Relaxed structures: Se

The crystal structure of Se at 4.5 GPa was changed from C2/m to P3121 or Pmc21. The composition was held, and the atoms and the lattice relaxed at 4.5 GPa within each structure's symmetry.

Se (C2/m), at 4.5 GPa, relaxed in PBE (GPAW):
{"group": "C2/m", "cell": {"a": 6.649, "b": 3.76, "c": 5.162, "beta": 91.05}, "sites": [["Se", "2a", 0, 0, 0], ["Se", "4i", 0.1892, 0.5, 0.6608]]}

Se (C2/m), at 4.5 GPa, relaxed in LDA (SIESTA):
{"group": "C2/m", "cell": {"a": 6.582, "b": 3.765, "c": 5.151, "beta": 90.57}, "sites": [["Se", "2a", 0, 0, 0], ["Se", "4i", 0.185, 0.5, 0.6633]]}

Se (P3121), at 4.5 GPa, relaxed in PBE (GPAW):
{"group": "P3_121", "cell": {"a": 3.926, "c": 5.145}, "sites": [["Se", "3a", 0, 0.2586, "2/3"]]}

Se (P3121), at 4.5 GPa, relaxed in LDA (SIESTA):
{"group": "P3_121", "cell": {"a": 3.809, "c": 5.2}, "sites": [["Se", "3a", 0, 0.276, "2/3"]]}

Se (Pmc21), at 4.5 GPa, relaxed in PBE (GPAW):
{"group": "Pmc2_1", "cell": {"a": 2.762, "b": 3.931, "c": 7.916}, "sites": [["Se", "2b", 0.5, 0.0238, 0.5089], ["Se", "2b", 0.5, 0.4687, 0.2611]]}
